Crystal record: SbNbF8 (C2/m)

SbNbF8 was derived from SbTaF8 (C2/m; itself made from PbF4 by substitution) by replacing Ta by Nb.

How was it computed?
VASP relaxed the cell in PBE+D3(BJ), with PBE PAW potentials (F, Nb_sv, Sb), a 520 eV cutoff, Gaussian smearing of 0.1 eV.

Computing times, on virtual CPUs of a shared server
Method | k-points | One run
PBE+D3(BJ) (VASP) | 8×8×4 | 2.9 min on 12 CPUs
One run is the wall time to compute the 10-atom cell from scratch, at fixed geometry with those k-points, plus any analysis of its bands, orbitals and charges, which differs between methods.

A machine-learned potential finds that this structure, once disturbed, distorts and gains at least 142 meV per atom. The density of states is a broadened average over interpolated bands, and can be 20% or more from the value at the Fermi level itself.

Where are the atoms?
The crystal is monoclinic (C2/m). Its primitive cell in fractional coordinates:
a, b, c = 4.958, 4.958, 8.881 Å; α, β, γ = 115.24°, 115.24°, 50.11°
F 0.2355 0.2355 0.6109
F 0.9953 0.9953 0.7123
F 0.5 0.5 0
F 0.7416 0.7416 0.8534
F 0.2584 0.2584 0.1466
F 0.0047 0.0047 0.2877
F 0.5 0.5 0.5
F 0.7645 0.7645 0.3891
Sb 0 0 0
Nb 0 0 0.5

What does the calculation predict?
Method | Formation energy (eV/atom) | Volume per atom (Å³) | Density of states at E_F (states/eV per atom)
PBE+D3(BJ) | −2.579 | 14.78 | 0.26

It has no band gap in PBE+D3(BJ), and the states at the Fermi level are mainly Nb d and F p.